Relaxed structures: Ga2AsSb

In Ga2AsSb, every As atom was replaced by N or P. Each began in the structure of Ga2AsSb, and the atoms and the lattice relaxed within its symmetry.

Ga2PSb (P3m1), held on the lattice of Ga2AsSb, relaxed in PBEsol (VASP):
{"group": "P3m1", "cell": {"a": 4.155, "c": 6.854}, "sites": [["Ga", "1a", 0, 0, 0.5235], ["Ga", "1c", "2/3", "1/3", 0.979], ["P", "1a", 0, 0, 0.8739], ["Sb", "1c", "2/3", "1/3", 0.3734]]}
